Relaxed structures: Mo4S3Se5

In Mo4S3Se5, one S atom in 9 (site 3 of 3) was replaced by P, As or Sb. All runs used one cell of 36 atoms, in which the atoms and the lattice relaxed.

Mo4S3Se5 (P3m1), relaxed in PBE+D3(BJ) (GPAW):
{"group": "P3m1", "cell": {"a": 3.226, "c": 24.969}, "sites": [["Mo", "1b", "1/3", "2/3", 0.1276], ["Mo", "1b", "1/3", "2/3", 0.6235], ["Mo", "1c", "2/3", "1/3", 0.3666], ["Mo", "1c", "2/3", "1/3", 0.8798], ["S", "1b", "1/3", "2/3", 0.3055], ["S", "1c", "2/3", "1/3", 0.0659], ["S", "1c", "2/3", "1/3", 0.1894], ["Se", "1b", "1/3", "2/3", 0.4349], ["Se", "1b", "1/3", "2/3", 0.812], ["Se", "1b", "1/3", "2/3", 0.9476], ["Se", "1c", "2/3", "1/3", 0.5558], ["Se", "1c", "2/3", "1/3", 0.6914]]}

P substituting for S (site 3 of 3) in Mo4S3Se5 (P3m1), 1 in 9, relaxed in PBE+D3(BJ) (GPAW):
{"group": "P31m", "cell": {"a": 5.602, "c": 24.652}, "sites": [["Mo", "1a", 0, 0, 0.1174], ["Mo", "1a", 0, 0, 0.6363], ["Mo", "2b", "1/3", "2/3", 0.1173], ["Mo", "2b", "1/3", "2/3", 0.6369], ["Mo", "3c", 0, 0.3333, 0.3766], ["Mo", "3c", 0, 0.3335, 0.8721], ["P", "1a", 0, 0, 0.8084], ["S", "1a", 0, 0, 0.9333], ["S", "2b", "1/3", "2/3", 0.81], ["S", "2b", "1/3", "2/3", 0.9338], ["S", "3c", 0, 0.3307, 0.6984], ["Se", "1a", 0, 0, 0.3081], ["Se", "1a", 0, 0, 0.4451], ["Se", "2b", "1/3", "2/3", 0.3081], ["Se", "2b", "1/3", "2/3", 0.4451], ["Se", "3c", 0, 0.3332, 0.049], ["Se", "3c", 0, 0.3334, 0.1859], ["Se", "3c", 0, 0.3343, 0.5676]]}

As substituting for S (site 3 of 3) in Mo4S3Se5 (P3m1), 1 in 9, relaxed in PBE+D3(BJ) (GPAW):
{"group": "P31m", "cell": {"a": 5.609, "c": 24.704}, "sites": [["As", "1a", 0, 0, 0.8045], ["Mo", "1a", 0, 0, 0.1178], ["Mo", "1a", 0, 0, 0.6354], ["Mo", "2b", "1/3", "2/3", 0.1177], ["Mo", "2b", "1/3", "2/3", 0.636], ["Mo", "3c", 0, 0.3333, 0.3765], ["Mo", "3c", 0, 0.3378, 0.8736], ["S", "1a", 0, 0, 0.933], ["S", "2b", "1/3", "2/3", 0.8114], ["S", "2b", "1/3", "2/3", 0.9354], ["S", "3c", 0, 0.3309, 0.6973], ["Se", "1a", 0, 0, 0.3081], ["Se", "1a", 0, 0, 0.4448], ["Se", "2b", "1/3", "2/3", 0.3081], ["Se", "2b", "1/3", "2/3", 0.4447], ["Se", "3c", 0, 0.333, 0.0496], ["Se", "3c", 0, 0.3335, 0.1861], ["Se", "3c", 0, 0.3343, 0.5669]]}

Sb substituting for S (site 3 of 3) in Mo4S3Se5 (P3m1), 1 in 9, relaxed in PBE+D3(BJ) (GPAW):
{"group": "P31m", "cell": {"a": 5.62, "c": 24.864}, "sites": [["Mo", "1a", 0, 0, 0.1193], ["Mo", "1a", 0, 0, 0.6326], ["Mo", "2b", "1/3", "2/3", 0.1191], ["Mo", "2b", "1/3", "2/3", 0.6333], ["Mo", "3c", 0, 0.3333, 0.3758], ["Mo", "3c", 0, 0.3438, 0.8768], ["S", "1a", 0, 0, 0.9337], ["S", "2b", "1/3", "2/3", 0.8144], ["S", "2b", "1/3", "2/3", 0.9385], ["S", "3c", 0, 0.331, 0.6942], ["Sb", "1a", 0, 0, 0.7992], ["Se", "1a", 0, 0, 0.3079], ["Se", "1a", 0, 0, 0.4435], ["Se", "2b", "1/3", "2/3", 0.3079], ["Se", "2b", "1/3", "2/3", 0.4435], ["Se", "3c", 0, 0.3328, 0.0515], ["Se", "3c", 0, 0.3335, 0.187], ["Se", "3c", 0, 0.3344, 0.5647]]}
